Relaxed structures: TiMo

Hydrostatic pressure was applied to TiMo. The atoms and the lattice relaxed at each pressure.

TiMo (Cmmm), at 4 GPa, relaxed in PBE (VASP):
{"group": "Cmmm", "cell": {"a": 3.15, "b": 4.635, "c": 4.274}, "sites": [["Mo", "2c", 0, 0.5, 0.5], ["Ti", "2a", 0, 0, 0]]}

TiMo (Cmmm), at 8 GPa, relaxed in PBE (VASP):
{"group": "Cmmm", "cell": {"a": 3.127, "b": 4.606, "c": 4.246}, "sites": [["Mo", "2c", 0, 0.5, 0.5], ["Ti", "2a", 0, 0, 0]]}

TiMo (Cmmm), at 12 GPa, relaxed in PBE (VASP):
{"group": "Cmmm", "cell": {"a": 3.107, "b": 4.579, "c": 4.219}, "sites": [["Mo", "2c", 0, 0.5, 0.5], ["Ti", "2a", 0, 0, 0]]}

TiMo (Cmmm), at 16 GPa, relaxed in PBE (VASP):
{"group": "Cmmm", "cell": {"a": 3.088, "b": 4.553, "c": 4.195}, "sites": [["Mo", "2c", 0, 0.5, 0.5], ["Ti", "2a", 0, 0, 0]]}
